Computed properties of Sc6Ga2N (Fm-3m)

Sc6Ga2N was modelled from Sc6Ga2O (Fm-3m) by replacing O by N.

r2SCAN: meta-GGA DFT (VASP), gave the structure
PBEsol: plane-wave DFT (VASP), relaxed for itself

Computing times, on virtual CPUs of a shared Intel Xeon server
Method | k-points | One run
r2SCAN (VASP) | 7×7×7 | 3.1 min on 2 CPUs
PBEsol (VASP) | 7×7×7 | 3.1 min on 1 CPU
SCAN (VASP) | 7×7×7 | 4.1 min on 2 CPUs
SCAN+rVV10 (VASP) | 7×7×7 | 4.1 min on 8 CPUs
HSE06 (VASP) | 6×6×6 | 27 min on 16 CPUs
HSEsol (VASP) | 6×6×6 | 33 min on 16 CPUs
One run is the wall time to compute the 9-atom cell from scratch, at fixed geometry with those k-points, plus any analysis of its bands, orbitals and charges, which differs between methods. HSE06 (VASP) takes its exact exchange from every second k-point along each axis. HSEsol (VASP) takes its exact exchange from every second k-point along each axis.

The thermal expansion is from quasi-harmonic theory to first order, for the perfect crystal. Against 74 measured crystals, r2SCAN's mean coefficient was typically 10% off, and one time in ten 30% or more. PBEsol's was no worse, at 9% and 21%. The phonons were computed in supercells, with k-meshes of their own and a smearing of 0.3 eV. The learned potential's expansion is only a rough guide: typically 10% off PBEsol's, and at times a third or more. A metal's electrons add a small part, which the learned potential leaves out. The heat capacity is that of harmonic phonons and any free electrons at the static lattice, with the work of expansion. Against 65 measured crystals, the heat capacity in r2SCAN or PBEsol was typically 1.5% off, and one time in ten 5% or more.

Formation energy (eV/atom): r2SCAN gives −0.850, PBEsol gives −0.829
Volume per atom (Å³): r2SCAN gives 18.86, PBEsol gives 18.26
Mean linear thermal expansion coefficient at 300 K (10⁻⁶/K): r2SCAN gives 11.0, PBEsol gives 11.1
Heat capacity at constant pressure at 300 K (J/(K·mol of atoms)): r2SCAN gives 23.5, PBEsol gives 23.4

It has no band gap in r2SCAN, and the states at the Fermi level are mainly Sc d. It has none in HSE06 or HSEsol either.

At 0 K, r2SCAN finds no imaginary vibration at the zone centre.

data_Sc6Ga2N
_symmetry_space_group_name_H-M 'Fm-3m'
_symmetry_Int_Tables_number 225
_cell_length_a 8.789
_cell_length_b 8.789
_cell_length_c 8.789
_cell_angle_alpha 90
_cell_angle_beta 90
_cell_angle_gamma 90
loop_
_atom_site_label
_atom_site_fract_x
_atom_site_fract_y
_atom_site_fract_z
N1 0 0 0
Sc1 0 0 0.2465
Ga1 0.25 0.25 0.25